Relaxed structures from a DFT study of W on Ga's site in Ga2O3 (R-3c)

They can include metastable forms and reference structures, such as a clean host or a free molecule. Learned potentials proposed many of the starting structures, and made any amorphous part.

A periodic cell (Ga75O114W, atomic moments summing to 2.8 μB), relaxed in r2SCAN:
190
Lattice="7.4783 10.0743 4.4812 12.4638 -1.4392 -4.4812 -4.9855 11.5135 -4.4812" pbc="T T T"
O 8.283 8.404 -7.872
O 5.629 10.214 -7.873
O 8.523 11.606 -7.873
W 7.479 10.074 -6.963
Ga 7.484 7.146 -6.433
Ga 4.938 11.534 -6.433
Ga 10.012 11.544 -6.433
O 9.215 4.444 -5.6
O 6.491 5.737 -5.599
O 11.485 5.761 -5.603
O 4.223 7.059 -5.599
O 9.22 7.065 -5.6
O 6.715 8.702 -5.557
O 1.739 8.762 -5.603
O 11.718 8.763 -5.599
O 4.001 10.071 -5.599
O 9.049 10.1 -5.557
O 1.734 11.385 -5.6
O 6.671 11.421 -5.557
O 11.729 11.389 -5.6
O 4.214 13.098 -5.599
O 9.213 13.087 -5.6
O 6.494 14.402 -5.599
O 11.485 14.394 -5.6
O 9.211 15.701 -5.603
Ga 7.48 4.31 -4.773
Ga 12.463 4.327 -4.779
Ga 0.008 8.631 -4.779
Ga 4.967 8.623 -4.762
Ga 9.991 8.626 -4.762
Ga 2.485 12.956 -4.773
Ga 7.476 12.975 -4.762
Ga 12.47 12.959 -4.773
Ga 9.964 17.266 -4.779
Ga 12.455 1.467 -4.202
Ga 4.984 5.752 -4.186
Ga 9.968 5.755 -4.189
Ga -2.464 10.069 -4.201
Ga 2.492 10.078 -4.189
Ga 12.469 10.076 -4.186
Ga 4.982 14.397 -4.186
Ga 9.974 14.391 -4.189
Ga 12.445 18.688 -4.201
Ga 7.478 10.075 -4.126
O 8.424 0.016 -3.354
O 10.723 1.315 -3.356
O 8.231 3.011 -3.361
O 13.22 3.028 -3.364
O 5.965 4.316 -3.36
O 10.948 4.322 -3.364
O 3.249 5.629 -3.361
O 8.232 5.629 -3.362
O 13.218 5.635 -3.363
O 0.763 7.324 -3.363
O 10.726 7.324 -3.358
O -1.495 8.626 -3.365
O 3.472 8.638 -3.358
O 8.463 8.633 -3.352
O 13.443 8.634 -3.362
O 0.761 9.946 -3.364
O 5.737 9.944 -3.352
O -1.73 11.645 -3.356
O 3.251 11.645 -3.362
O 8.235 11.649 -3.352
O 13.222 11.644 -3.36
O 0.984 12.955 -3.361
O 10.951 12.95 -3.362
O -1.706 14.284 -3.353
O 3.248 14.265 -3.36
O 8.237 14.263 -3.358
O 13.22 14.259 -3.361
O 15.716 15.924 -3.354
O 5.743 15.961 -3.361
O 10.725 15.957 -3.364
O 8.454 17.265 -3.363
O 13.442 17.264 -3.356
O 10.711 18.571 -3.364
O 5.734 7.318 -3.347
O 10.738 9.943 -3.347
O 5.963 12.964 -3.347
Ga 4.981 2.883 -2.533
Ga 9.969 2.886 -2.536
Ga 14.956 2.889 -2.54
Ga -2.484 7.191 -2.54
Ga 2.494 7.196 -2.533
Ga 7.476 7.192 -2.53
Ga 12.463 7.198 -2.533
Ga 0.007 11.511 -2.536
Ga 4.983 11.518 -2.53
Ga 9.976 11.514 -2.53
Ga 14.955 11.508 -2.533
Ga 2.498 15.833 -2.533
Ga 7.477 15.83 -2.533
Ga 12.458 15.826 -2.536
Ga 9.962 20.144 -2.54
Ga 2.496 4.326 -1.952
Ga 12.46 4.323 -1.951
Ga 0.006 8.636 -1.951
Ga 14.948 8.634 -1.952
Ga 4.991 17.264 -1.952
Ga 9.968 17.265 -1.951
Ga 4.984 0.003 -1.946
Ga 7.477 4.32 -1.947
Ga 4.985 8.633 -1.936
Ga 9.974 8.636 -1.936
Ga 2.495 12.953 -1.947
Ga 7.476 12.955 -1.936
Ga 12.463 12.951 -1.947
Ga 17.447 12.951 -1.946
Ga 0.003 17.27 -1.946
O 4.232 1.574 -1.119
O 1.516 2.895 -1.142
O 6.496 2.883 -1.119
O -0.756 4.196 -1.124
O 4.232 4.195 -1.123
O 9.213 4.194 -1.122
O 1.737 5.892 -1.122
O 6.722 5.887 -1.118
O 11.705 5.887 -1.124
O 16.687 5.882 -1.124
O 4.004 7.197 -1.118
O 8.99 7.198 -1.119
O 13.972 7.194 -1.122
O 1.739 8.508 -1.124
O 6.723 8.508 -1.118
O 11.708 8.505 -1.118
O 16.677 8.501 -1.142
O 4.231 10.204 -1.119
O 9.213 10.204 -1.118
O 14.193 10.203 -1.123
O 1.518 11.513 -1.121
O 6.499 11.512 -1.118
O 11.483 11.514 -1.118
O 16.463 11.514 -1.119
O 4.23 12.823 -1.118
O 9.214 12.822 -1.119
O 14.198 12.82 -1.119
O 1.741 14.521 -1.119
O 6.723 14.522 -1.118
O 11.704 14.517 -1.122
O 4.01 15.826 -1.123
O 8.991 15.829 -1.124
O 1.74 17.136 -1.119
O 6.727 17.138 -1.122
O 4.241 18.828 -1.142
O 6.505 20.146 -1.124
Ga 2.496 1.458 -0.303
Ga 4.985 5.76 -0.293
Ga 9.971 5.759 -0.295
Ga 2.494 10.073 -0.295
Ga 7.478 10.075 -0.283
Ga 12.462 10.073 -0.294
Ga 17.432 10.068 -0.303
Ga 4.988 14.391 -0.294
Ga 9.969 14.392 -0.295
Ga 2.507 18.698 -0.302
Ga 4.997 2.889 0.295
Ga 2.491 7.198 0.295
Ga 7.479 7.195 0.298
Ga 12.464 7.194 0.295
Ga 4.984 11.514 0.298
Ga 9.972 11.515 0.297
Ga 14.942 11.519 0.295
Ga 2.496 15.817 0.295
Ga 7.481 15.833 0.295
O 5.75 4.456 1.121
O 3.475 5.763 1.121
O 8.46 5.755 1.116
O 5.742 7.071 1.122
O 10.729 7.066 1.113
O 3.247 8.764 1.114
O 8.231 8.764 1.123
O 13.214 8.764 1.121
O 5.967 10.078 1.123
O 10.948 10.073 1.121
O 3.246 11.385 1.116
O 8.237 11.383 1.123
O 13.209 11.388 1.121
O 5.745 13.081 1.122
O 10.729 13.085 1.116
O 3.476 14.381 1.121
O 8.459 14.395 1.113
O 5.746 15.697 1.121
Ga 4.984 8.64 1.942
Ga 9.968 8.632 1.942
Ga 7.483 12.953 1.942
Ga 7.478 10.075 2.552
O 6.496 8.632 3.367
O 9.22 9.945 3.367
O 6.719 11.647 3.366

A periodic cell (Ga75O114W, charge +2, atomic moments summing to 1 μB), relaxed in r2SCAN:
190
Lattice="7.4783 10.0743 4.4812 12.4638 -1.4392 -4.4812 -4.9855 11.5135 -4.4812" pbc="T T T"
O 5.852 10.114 -7.856
O 8.424 11.505 -7.863
O 8.289 8.541 -7.815
W 7.452 10.061 -6.958
Ga 7.486 7.094 -6.422
Ga 4.907 11.605 -6.376
Ga 10.053 11.553 -6.426
O 9.212 4.462 -5.611
O 6.49 5.724 -5.597
O 11.482 5.769 -5.607
O 4.247 7.068 -5.611
O 9.217 7.084 -5.612
O 6.757 8.722 -5.6
O 1.768 8.769 -5.607
O 11.702 8.773 -5.606
O 4.058 10.076 -5.629
O 8.97 10.104 -5.609
O 1.768 11.385 -5.61
O 6.696 11.396 -5.58
O 11.735 11.386 -5.591
O 4.203 13.133 -5.581
O 9.207 13.061 -5.616
O 6.493 14.392 -5.608
O 11.477 14.379 -5.609
O 9.208 15.685 -5.607
Ga 7.484 4.299 -4.765
Ga 12.464 4.332 -4.786
Ga 0.026 8.632 -4.785
Ga 2.471 12.969 -4.754
Ga 7.489 12.992 -4.753
Ga 12.479 12.96 -4.765
Ga 9.952 17.253 -4.786
Ga 4.97 8.622 -4.747
Ga 9.99 8.619 -4.749
Ga 12.438 18.621 -4.267
Ga 12.442 1.476 -4.222
Ga 4.986 5.748 -4.179
Ga 9.972 5.752 -4.19
Ga -2.437 10.083 -4.23
Ga 2.494 10.084 -4.186
Ga 12.473 10.073 -4.18
Ga 4.985 14.412 -4.171
Ga 9.985 14.392 -4.188
Ga 7.475 10.088 -4.015
O 8.504 -0.019 -3.37
O 8.24 3 -3.359
O 13.211 3.007 -3.367
O 5.973 4.316 -3.356
O 10.954 4.315 -3.371
O 3.252 5.633 -3.361
O 8.238 5.625 -3.366
O 13.218 5.626 -3.363
O 0.762 7.334 -3.366
O 5.748 7.331 -3.368
O 10.724 7.324 -3.359
O -1.501 8.645 -3.369
O 3.478 8.645 -3.364
O 8.461 8.628 -3.366
O 13.446 8.633 -3.359
O 10.72 9.947 -3.371
O 0.76 9.951 -3.368
O 5.728 9.953 -3.357
O 3.253 11.648 -3.366
O 13.222 11.642 -3.355
O 8.251 11.661 -3.356
O 0.977 12.959 -3.358
O 5.972 12.957 -3.364
O 10.959 12.955 -3.363
O -1.751 14.261 -3.371
O 3.25 14.265 -3.351
O 8.246 14.264 -3.362
O 13.23 14.262 -3.361
O 5.754 15.968 -3.359
O 10.737 15.964 -3.371
O 15.724 15.972 -3.376
O 8.473 17.274 -3.363
O 13.473 17.264 -3.367
O 10.751 18.575 -3.372
O 10.719 1.273 -3.345
O -1.742 11.662 -3.35
Ga 4.99 2.882 -2.537
Ga 9.973 2.899 -2.535
Ga 14.946 2.889 -2.546
Ga -2.469 7.204 -2.546
Ga 2.493 7.199 -2.535
Ga 7.48 7.178 -2.525
Ga 12.467 7.194 -2.533
Ga 0.015 11.511 -2.535
Ga 4.975 11.534 -2.517
Ga 9.995 11.522 -2.519
Ga 14.954 11.516 -2.54
Ga 2.497 15.832 -2.54
Ga 7.49 15.838 -2.533
Ga 12.461 15.819 -2.536
Ga 9.983 20.133 -2.546
Ga 5.009 -0.002 -1.957
Ga 12.457 4.323 -1.952
Ga 0.008 8.643 -1.951
Ga 17.449 12.975 -1.967
Ga -0.009 17.25 -1.971
Ga 9.983 17.262 -1.95
Ga 2.492 4.322 -1.95
Ga 7.481 4.317 -1.939
Ga 4.983 8.632 -1.925
Ga 9.986 8.636 -1.928
Ga 14.959 8.63 -1.949
Ga 2.493 12.957 -1.936
Ga 7.482 12.964 -1.926
Ga 12.471 12.954 -1.939
Ga 4.996 17.271 -1.949
O 4.248 1.564 -1.124
O 1.502 2.874 -1.119
O 6.495 2.885 -1.117
O -0.763 4.192 -1.125
O 4.223 4.183 -1.12
O 9.219 4.2 -1.12
O 1.734 5.887 -1.125
O 6.722 5.888 -1.122
O 11.712 5.89 -1.121
O 16.68 5.869 -1.147
O 4.003 7.195 -1.121
O 8.992 7.201 -1.121
O 13.984 7.193 -1.122
O 1.74 8.509 -1.123
O 6.727 8.511 -1.127
O 11.719 8.507 -1.12
O 16.717 8.499 -1.108
O 4.234 10.207 -1.116
O 9.218 10.205 -1.125
O 14.22 10.199 -1.111
O 1.517 11.512 -1.12
O 6.504 11.514 -1.124
O 11.492 11.512 -1.119
O 16.461 11.545 -1.13
O 4.232 12.827 -1.117
O 9.22 12.822 -1.116
O 14.203 12.817 -1.117
O 1.742 14.522 -1.117
O 6.727 14.53 -1.121
O 11.708 14.522 -1.121
O 4.009 15.841 -1.119
O 9 15.831 -1.123
O 1.724 17.12 -1.132
O 6.734 17.148 -1.124
O 4.234 18.847 -1.116
O 6.516 20.15 -1.129
Ga 17.415 10.117 -0.358
Ga 2.517 1.448 -0.331
Ga 4.983 5.752 -0.307
Ga 9.976 5.764 -0.294
Ga 2.495 10.075 -0.294
Ga 7.484 10.076 -0.292
Ga 12.476 10.074 -0.298
Ga 4.99 14.4 -0.303
Ga 9.976 14.392 -0.293
Ga 2.495 18.662 -0.343
Ga 4.986 2.887 0.291
Ga 2.488 7.196 0.291
Ga 7.482 7.192 0.292
Ga 12.471 7.196 0.294
Ga 4.986 11.518 0.297
Ga 9.98 11.516 0.299
Ga 14.954 11.512 0.296
Ga 2.501 15.818 0.29
Ga 7.488 15.838 0.291
O 5.743 4.448 1.115
O 3.47 5.754 1.11
O 8.465 5.761 1.124
O 5.745 7.062 1.112
O 10.734 7.07 1.118
O 3.249 8.765 1.119
O 8.237 8.765 1.12
O 13.236 8.763 1.117
O 5.97 10.076 1.122
O 10.962 10.077 1.117
O 3.256 11.382 1.131
O 8.238 11.384 1.124
O 13.23 11.381 1.124
O 5.745 13.085 1.119
O 10.73 13.083 1.126
O 3.48 14.392 1.117
O 8.463 14.396 1.118
O 5.749 15.708 1.114
Ga 4.989 8.629 1.908
Ga 9.98 8.639 1.924
Ga 7.481 12.958 1.926
Ga 7.483 10.072 2.524
O 6.515 8.617 3.365
O 9.221 9.95 3.363
O 6.708 11.631 3.374

A periodic cell (Ga31O48W, charge +3), relaxed in HSE06:
80
Lattice="-4.9855 -8.6352 0 -9.971 0 0 -4.9855 -2.8784 -8.9624" pbc="T T T"
Ga -14.954 -8.636 -8.661
Ga -10.031 -8.576 -8.731
Ga -7.498 -4.402 -8.732
Ga -12.376 -4.296 -8.732
O -13.939 -10.088 -7.851
O -16.718 -8.786 -7.85
O -9.232 -7.077 -7.856
O -14.205 -7.029 -7.851
O -11.48 -5.736 -7.857
O -9.193 -4.457 -7.856
O -9.142 -10.13 -7.806
O -11.729 -8.792 -7.836
O -6.458 -5.764 -7.837
O -14.166 -4.286 -7.806
O -6.595 -2.851 -7.807
O -11.719 -2.712 -7.836
Ga -12.447 -7.165 -7.03
Ga -7.511 -7.201 -7.031
Ga -9.948 -2.907 -7.031
W -4.982 -2.88 -6.956
Ga -17.315 -10.035 -6.382
Ga -12.562 -9.982 -6.382
Ga -14.985 -5.894 -6.381
Ga -9.969 -5.758 -6.422
O -15.641 -10.21 -5.59
O -10.754 -10.239 -5.61
O -8.254 -8.546 -5.633
O -13.251 -8.449 -5.59
O -15.972 -7.256 -5.589
O -10.959 -7.198 -5.615
O -13.239 -5.854 -5.632
O -8.226 -5.898 -5.616
O -10.723 -4.181 -5.615
O -5.698 -4.2 -5.615
O -8.414 -2.88 -5.634
O -13.455 -2.839 -5.613
Ga -9.962 -8.607 -4.766
Ga -12.44 -4.339 -4.765
Ga -7.504 -4.329 -4.766
Ga -14.954 -8.637 -4.716
Ga -12.461 -7.197 -4.181
Ga -7.475 -7.197 -4.181
Ga -9.969 -2.879 -4.18
Ga -4.984 -2.878 -3.985
O -11.468 -8.641 -3.383
O -9.2 -7.33 -3.365
O -11.717 -5.634 -3.364
O -6.723 -5.614 -3.383
O -8.989 -4.306 -3.365
O -4.002 -4.337 -3.363
O -11.713 -3.017 -3.381
O -6.737 -3.001 -3.361
O -4.21 -1.3 -3.36
O -6.496 -8.636 -3.347
O -14.196 -7.324 -3.346
O -9.213 -1.31 -3.346
Ga -9.969 -5.758 -2.563
Ga -5.005 -5.778 -2.555
Ga -7.483 -1.412 -2.554
Ga -2.461 -1.449 -2.554
Ga -14.954 -8.636 -1.926
Ga -9.937 -8.637 -1.947
Ga -12.479 -4.348 -1.947
Ga -7.492 -4.291 -1.947
O -8.199 -8.775 -1.094
O -13.207 -8.74 -1.101
O -10.677 -7.074 -1.13
O -5.769 -7.075 -1.1
O -13.465 -5.784 -1.093
O -8.477 -5.715 -1.13
O -10.753 -4.491 -1.131
O -5.75 -4.437 -1.146
O -3.254 -2.77 -1.145
O -8.244 -2.719 -1.094
O -10.93 -1.462 -1.099
O -5.946 -1.439 -1.145
Ga -12.388 -7.18 -0.368
Ga -7.528 -7.143 -0.367
Ga -9.992 -2.953 -0.369
Ga -4.983 -2.881 -0.297

A periodic cell (Ga31O48W, charge +2, net moment 1 μB), relaxed in HSE06:
80
Lattice="-4.9855 -8.6352 0 -9.971 0 0 -4.9855 -2.8784 -8.9624" pbc="T T T"
Ga -14.959 -8.643 -8.667
Ga -9.99 -8.608 -8.692
Ga -7.504 -4.402 -8.74
Ga -12.417 -4.307 -8.702
O -9.021 -10.092 -7.86
O -14.193 -7.062 -7.851
O -9.22 -7.068 -7.85
O -6.473 -5.765 -7.851
O -11.472 -5.748 -7.853
O -9.193 -4.452 -7.853
O -13.934 -10.087 -7.847
O -16.697 -8.767 -7.845
O -11.717 -8.797 -7.83
O -14.149 -4.407 -7.81
O -6.607 -2.832 -7.847
O -11.704 -2.731 -7.834
Ga -12.441 -7.175 -7.027
Ga -7.493 -7.193 -7.025
Ga -9.952 -2.898 -7.031
W -5.017 -2.895 -6.954
Ga -17.361 -10.036 -6.422
Ga -12.545 -9.983 -6.373
Ga -14.951 -5.863 -6.416
Ga -9.966 -5.756 -6.425
O -15.669 -10.207 -5.6
O -10.752 -10.196 -5.588
O -13.249 -8.455 -5.585
O -8.24 -8.527 -5.615
O -15.955 -7.229 -5.595
O -10.954 -7.192 -5.61
O -13.216 -5.872 -5.612
O -8.226 -5.89 -5.611
O -10.722 -4.181 -5.612
O -5.707 -4.229 -5.611
O -8.415 -2.877 -5.632
O -13.468 -2.849 -5.617
Ga -9.962 -8.6 -4.767
Ga -12.447 -4.333 -4.768
Ga -7.496 -4.328 -4.764
Ga -14.965 -8.634 -4.735
Ga -12.466 -7.191 -4.175
Ga -7.476 -7.192 -4.184
Ga -9.973 -2.877 -4.186
Ga -4.991 -2.867 -4.022
O -11.476 -8.634 -3.37
O -6.499 -8.632 -3.352
O -9.205 -7.324 -3.358
O -11.714 -5.626 -3.361
O -6.724 -5.616 -3.372
O -8.991 -4.308 -3.371
O -4.008 -4.325 -3.37
O -11.717 -3.011 -3.384
O -6.736 -3.001 -3.359
O -9.217 -1.31 -3.36
O -4.217 -1.296 -3.357
O -14.202 -7.322 -3.347
Ga -9.973 -5.754 -2.552
Ga -2.472 -1.443 -2.558
Ga -4.997 -5.769 -2.541
Ga -7.489 -1.416 -2.542
Ga -14.958 -8.636 -1.932
Ga -9.959 -8.632 -1.937
Ga -12.469 -4.338 -1.946
Ga -7.488 -4.302 -1.945
O -13.216 -8.762 -1.116
O -8.212 -8.771 -1.101
O -10.71 -7.071 -1.117
O -5.764 -7.078 -1.104
O -13.458 -5.767 -1.115
O -8.477 -5.73 -1.131
O -10.739 -4.47 -1.132
O -5.751 -4.452 -1.129
O -3.264 -2.766 -1.149
O -8.239 -2.74 -1.112
O -10.941 -1.461 -1.115
O -5.956 -1.442 -1.133
Ga -7.517 -7.151 -0.356
Ga -12.444 -7.191 -0.326
Ga -9.974 -2.926 -0.338
Ga -4.995 -2.888 -0.297

A periodic cell (Ga31O48W, charge +1, net moment 2 μB), relaxed in HSE06:
80
Lattice="-4.9855 -8.6352 0 -9.971 0 0 -4.9855 -2.8784 -8.9624" pbc="T T T"
Ga -14.953 -8.637 -8.668
Ga -9.981 -8.609 -8.689
Ga -7.494 -4.356 -8.694
Ga -12.423 -4.317 -8.695
O -8.981 -10.045 -7.887
O -11.474 -5.758 -7.85
O -14.159 -4.456 -7.876
O -6.729 -2.781 -7.872
O -13.971 -10.078 -7.842
O -16.685 -8.755 -7.844
O -11.707 -8.778 -7.834
O -14.193 -7.07 -7.844
O -9.214 -7.061 -7.848
O -6.481 -5.759 -7.84
O -9.213 -4.451 -7.847
O -11.707 -2.739 -7.839
Ga -12.45 -7.187 -7.025
Ga -7.487 -7.192 -7.024
Ga -9.966 -2.892 -7.025
W -4.99 -2.886 -6.95
Ga -17.388 -10.04 -6.432
Ga -12.522 -10.03 -6.416
Ga -14.956 -5.828 -6.425
Ga -9.969 -5.757 -6.428
O -15.689 -10.207 -5.599
O -10.755 -10.195 -5.578
O -13.234 -8.484 -5.594
O -8.241 -8.519 -5.611
O -15.948 -7.218 -5.595
O -10.953 -7.193 -5.605
O -13.221 -5.877 -5.612
O -8.232 -5.893 -5.606
O -10.726 -4.188 -5.607
O -5.733 -4.227 -5.58
O -13.433 -2.858 -5.593
O -8.442 -2.88 -5.614
Ga -14.958 -8.637 -4.756
Ga -9.965 -8.612 -4.768
Ga -12.449 -4.332 -4.768
Ga -7.499 -4.328 -4.767
Ga -12.463 -7.196 -4.182
Ga -7.475 -7.196 -4.183
Ga -9.972 -2.879 -4.185
Ga -4.99 -2.878 -4.048
O -11.478 -8.636 -3.365
O -6.497 -8.635 -3.36
O -14.197 -7.324 -3.36
O -9.209 -7.324 -3.364
O -11.708 -5.627 -3.365
O -6.723 -5.624 -3.362
O -8.992 -4.317 -3.367
O -4.003 -4.324 -3.36
O -11.71 -3.009 -3.367
O -6.732 -3.006 -3.356
O -9.216 -1.31 -3.363
O -4.22 -1.305 -3.357
Ga -9.97 -5.758 -2.543
Ga -4.988 -5.77 -2.539
Ga -7.487 -1.429 -2.541
Ga -2.477 -1.438 -2.54
Ga -14.955 -8.637 -1.942
Ga -9.966 -8.631 -1.94
Ga -12.457 -4.323 -1.942
Ga -7.482 -4.321 -1.94
O -13.214 -8.763 -1.126
O -8.231 -8.77 -1.124
O -10.721 -7.068 -1.123
O -5.748 -7.074 -1.118
O -13.444 -5.754 -1.131
O -8.462 -5.755 -1.123
O -10.724 -4.456 -1.126
O -5.741 -4.448 -1.127
O -8.23 -2.753 -1.13
O -3.251 -2.757 -1.129
O -10.944 -1.448 -1.121
O -5.957 -1.443 -1.129
Ga -12.454 -7.187 -0.32
Ga -7.491 -7.191 -0.318
Ga -9.962 -2.896 -0.319
Ga -4.984 -2.883 -0.294

A periodic cell (Ga31O48W, net moment 3 μB), relaxed in HSE06:
80
Lattice="-4.9855 -8.6352 0 -9.971 0 0 -4.9855 -2.8784 -8.9624" pbc="T T T"
Ga -14.956 -8.635 -8.658
Ga -9.978 -8.612 -8.671
Ga -12.44 -4.322 -8.671
Ga -7.493 -4.334 -8.671
O -8.928 -9.983 -7.872
O -14.152 -4.545 -7.87
O -6.831 -2.738 -7.871
O -14.003 -10.067 -7.828
O -11.707 -8.761 -7.831
O -16.672 -8.741 -7.828
O -14.192 -7.092 -7.828
O -9.212 -7.053 -7.837
O -11.474 -5.764 -7.839
O -6.497 -5.757 -7.832
O -9.223 -4.448 -7.837
O -11.706 -2.746 -7.832
Ga -12.455 -7.194 -7.011
Ga -7.483 -7.189 -7.011
Ga -9.973 -2.885 -7.011
W -4.984 -2.879 -6.949
Ga -12.511 -10.055 -6.425
Ga -17.408 -10.042 -6.425
Ga -14.949 -5.808 -6.424
Ga -9.97 -5.757 -6.421
O -15.697 -10.202 -5.584
O -10.778 -10.165 -5.553
O -13.23 -8.496 -5.583
O -8.238 -8.505 -5.589
O -15.941 -7.21 -5.582
O -10.952 -7.189 -5.592
O -13.215 -5.887 -5.59
O -8.238 -5.892 -5.593
O -5.75 -4.253 -5.554
O -10.722 -4.192 -5.593
O -13.383 -2.854 -5.553
O -8.459 -2.882 -5.588
Ga -9.972 -8.614 -4.759
Ga -12.445 -4.327 -4.759
Ga -7.495 -4.329 -4.759
Ga -14.956 -8.635 -4.749
Ga -12.466 -7.194 -4.174
Ga -7.477 -7.198 -4.174
Ga -9.968 -2.875 -4.174
Ga -4.985 -2.877 -4.118
O -9.217 -7.32 -3.356
O -11.703 -5.624 -3.356
O -8.991 -4.322 -3.357
O -4.001 -4.316 -3.353
O -6.721 -3.01 -3.352
O -4.231 -1.306 -3.353
O -11.488 -8.628 -3.34
O -6.497 -8.633 -3.347
O -14.197 -7.323 -3.346
O -6.725 -5.634 -3.339
O -11.696 -3.004 -3.339
O -9.216 -1.308 -3.346
Ga -9.97 -5.756 -2.527
Ga -4.979 -5.76 -2.53
Ga -7.483 -1.442 -2.53
Ga -2.492 -1.432 -2.53
Ga -14.956 -8.635 -1.916
Ga -9.982 -8.63 -1.935
Ga -12.453 -4.31 -1.935
Ga -7.476 -4.33 -1.935
O -13.219 -8.768 -1.105
O -8.251 -8.767 -1.137
O -10.735 -7.063 -1.114
O -5.741 -7.067 -1.106
O -8.459 -5.765 -1.113
O -13.436 -5.741 -1.136
O -10.719 -4.446 -1.114
O -5.737 -4.446 -1.116
O -8.225 -2.764 -1.137
O -3.253 -2.75 -1.116
O -10.953 -1.439 -1.104
O -5.964 -1.444 -1.115
Ga -12.468 -7.181 -0.297
Ga -7.489 -7.208 -0.297
Ga -9.955 -2.882 -0.296
Ga -4.985 -2.878 -0.287

A periodic cell (Ga31O48W, charge -1, net moment 2 μB), relaxed in HSE06:
80
Lattice="-4.9855 -8.6352 0 -9.971 0 0 -4.9855 -2.8784 -8.9624" pbc="T T T"
Ga -14.956 -8.635 -8.685
Ga -9.973 -8.658 -8.623
Ga -12.482 -4.301 -8.621
Ga -7.453 -4.306 -8.621
O -11.755 -8.692 -7.931
O -6.531 -5.833 -7.93
O -11.621 -2.737 -7.934
O -14 -10.065 -7.838
O -8.95 -10.041 -7.797
O -16.672 -8.744 -7.837
O -14.195 -7.091 -7.839
O -9.232 -7.068 -7.837
O -11.476 -5.739 -7.838
O -14.192 -4.496 -7.801
O -9.199 -4.457 -7.837
O -6.771 -2.728 -7.79
Ga -12.449 -7.175 -7.01
Ga -7.502 -7.193 -7.01
Ga -9.96 -2.901 -7.01
W -4.983 -2.878 -6.616
Ga -14.955 -5.867 -6.45
Ga -17.354 -10.018 -6.449
Ga -12.561 -10.02 -6.448
Ga -9.97 -5.758 -6.425
O -10.866 -9.865 -5.752
O -13.077 -2.939 -5.767
O -5.964 -4.476 -5.75
O -15.654 -10.191 -5.591
O -13.263 -8.463 -5.59
O -8.226 -8.513 -5.581
O -15.954 -7.254 -5.589
O -10.971 -7.144 -5.585
O -13.228 -5.895 -5.584
O -8.267 -5.932 -5.587
O -10.671 -4.2 -5.587
O -8.46 -2.869 -5.58
Ga -9.976 -8.585 -4.764
Ga -12.417 -4.34 -4.766
Ga -7.519 -4.347 -4.765
Ga -14.956 -8.635 -4.733
Ga -12.477 -7.193 -4.178
Ga -7.473 -7.208 -4.178
Ga -9.962 -2.867 -4.178
Ga -4.985 -2.877 -4.102
O -9.217 -7.318 -3.359
O -11.702 -5.624 -3.359
O -8.991 -4.323 -3.359
O -11.503 -8.616 -3.326
O -6.497 -8.639 -3.331
O -14.203 -7.32 -3.33
O -6.728 -5.652 -3.325
O -3.976 -4.337 -3.339
O -11.681 -2.996 -3.329
O -6.751 -3.019 -3.338
O -9.211 -1.305 -3.33
O -4.227 -1.272 -3.336
Ga -9.971 -5.756 -2.536
Ga -4.984 -5.753 -2.512
Ga -7.476 -1.441 -2.51
Ga -2.496 -1.439 -2.51
Ga -14.956 -8.635 -1.906
Ga -9.974 -8.633 -1.925
Ga -12.46 -4.315 -1.927
Ga -7.477 -4.322 -1.926
O -13.229 -8.773 -1.091
O -8.236 -8.756 -1.1
O -10.734 -7.055 -1.131
O -5.731 -7.074 -1.09
O -13.433 -5.758 -1.1
O -8.466 -5.768 -1.129
O -10.713 -4.449 -1.131
O -5.73 -4.442 -1.13
O -8.24 -2.76 -1.102
O -3.26 -2.746 -1.131
O -5.965 -1.45 -1.129
O -10.953 -1.427 -1.09
Ga -12.469 -7.202 -0.28
Ga -7.47 -7.197 -0.278
Ga -9.972 -2.872 -0.28
Ga -4.984 -2.878 -0.294

A periodic cell (Ga31O48W, charge -1, net moment 4 μB), relaxed in HSE06:
80
Lattice="-4.9855 -8.6352 0 -9.971 0 0 -4.9855 -2.8784 -8.9624" pbc="T T T"
Ga -14.954 -8.636 -8.671
Ga -9.974 -8.615 -8.682
Ga -12.441 -4.324 -8.681
Ga -7.491 -4.333 -8.682
O -8.929 -9.985 -7.883
O -11.473 -5.766 -7.852
O -14.148 -4.547 -7.879
O -6.828 -2.741 -7.88
O -14.002 -10.069 -7.843
O -11.704 -8.761 -7.843
O -16.669 -8.743 -7.841
O -14.192 -7.095 -7.841
O -9.212 -7.055 -7.849
O -6.498 -5.76 -7.846
O -9.22 -4.449 -7.848
O -11.704 -2.748 -7.844
Ga -12.455 -7.195 -7.024
Ga -7.481 -7.192 -7.024
Ga -9.97 -2.886 -7.024
W -4.983 -2.881 -6.959
Ga -12.509 -10.057 -6.436
Ga -17.406 -10.043 -6.437
Ga -14.947 -5.81 -6.436
Ga -9.969 -5.758 -6.434
O -15.695 -10.204 -5.597
O -10.777 -10.166 -5.562
O -13.229 -8.499 -5.596
O -8.236 -8.507 -5.602
O -15.938 -7.211 -5.593
O -10.949 -7.19 -5.602
O -13.212 -5.889 -5.602
O -8.236 -5.893 -5.606
O -5.748 -4.258 -5.562
O -10.721 -4.194 -5.606
O -13.38 -2.853 -5.562
O -8.456 -2.883 -5.599
Ga -14.954 -8.637 -4.761
Ga -9.969 -8.615 -4.77
Ga -12.444 -4.329 -4.771
Ga -7.493 -4.331 -4.77
Ga -12.464 -7.196 -4.185
Ga -7.475 -7.2 -4.185
Ga -9.966 -2.877 -4.185
Ga -4.984 -2.879 -4.122
O -11.488 -8.629 -3.353
O -6.496 -8.636 -3.36
O -14.196 -7.325 -3.357
O -9.213 -7.321 -3.365
O -11.702 -5.626 -3.366
O -6.725 -5.636 -3.351
O -8.992 -4.324 -3.369
O -3.998 -4.321 -3.364
O -11.695 -3.006 -3.352
O -6.724 -3.012 -3.36
O -9.215 -1.309 -3.357
O -4.229 -1.304 -3.361
Ga -9.969 -5.758 -2.54
Ga -4.98 -5.762 -2.542
Ga -7.482 -1.441 -2.541
Ga -2.488 -1.435 -2.542
Ga -14.955 -8.637 -1.925
Ga -9.978 -8.632 -1.945
Ga -12.452 -4.313 -1.945
Ga -7.476 -4.33 -1.944
O -13.215 -8.768 -1.117
O -8.247 -8.769 -1.146
O -10.733 -7.065 -1.126
O -5.742 -7.068 -1.117
O -8.456 -5.766 -1.122
O -13.434 -5.743 -1.144
O -10.716 -4.447 -1.126
O -5.735 -4.448 -1.129
O -8.225 -2.765 -1.147
O -3.251 -2.751 -1.128
O -10.949 -1.442 -1.114
O -5.962 -1.444 -1.125
Ga -12.466 -7.182 -0.306
Ga -7.487 -7.209 -0.306
Ga -9.953 -2.885 -0.306
Ga -4.983 -2.88 -0.3
